Relaxed structures: LaAl4

Films of LaAl4 with (100) faces were cut to different thicknesses. Each has the bulk's composition, and bare surfaces. The in-plane lattice was held at the bulk's, and all atoms relaxed.

The (100) surface of LaAl4 (I4/mmm), 4.3 Å film, relaxed in PBE (Quantum ESPRESSO):
10
Lattice="11.2754 0 0 0 4.3457 0 0 0 15.1733" pbc="T T F"
Al 2.976 0 6.442
Al 8.299 0 6.442
Al 1.39 2.173 6.379
Al 9.885 2.173 6.379
La 5.638 2.173 6.721
La 0 0 8.452
Al 2.661 2.173 8.731
Al 8.614 2.173 8.731
Al 4.247 0 8.795
Al 7.028 0 8.795

The (100) surface of LaAl4 (I4/mmm), 6.5 Å film, relaxed in PBE (Quantum ESPRESSO):
15
Lattice="11.2754 0 0 0 4.3457 0 0 0 17.3466" pbc="T T F"
Al 2.902 0 6.414
Al 8.374 0 6.414
Al 1.357 2.173 6.368
Al 9.918 2.173 6.368
La 5.638 2.173 6.602
La 0 0 8.673
Al 4.342 0 8.673
Al 6.934 0 8.673
Al 2.696 2.173 8.673
Al 8.579 2.173 8.673
La 5.638 2.173 10.745
Al 2.902 0 10.933
Al 8.374 0 10.933
Al 1.357 2.173 10.979
Al 9.918 2.173 10.979

The (100) surface of LaAl4 (I4/mmm), 8.7 Å film, relaxed in PBE (Quantum ESPRESSO):
20
Lattice="11.2754 0 0 0 4.3457 0 0 0 19.5199" pbc="T T F"
Al 1.359 2.173 6.32
Al 9.916 2.173 6.32
Al 2.91 0 6.453
Al 8.366 0 6.453
La 5.638 2.173 6.651
La 0 0 8.594
Al 2.757 2.173 8.59
Al 8.518 2.173 8.59
Al 4.347 0 8.715
Al 6.929 0 8.715
Al 1.291 2.173 10.805
Al 9.984 2.173 10.805
Al 2.881 0 10.93
Al 8.395 0 10.93
La 5.638 2.173 10.926
La 0 0 12.869
Al 2.728 2.173 13.067
Al 8.547 2.173 13.067
Al 4.279 0 13.2
Al 6.997 0 13.2
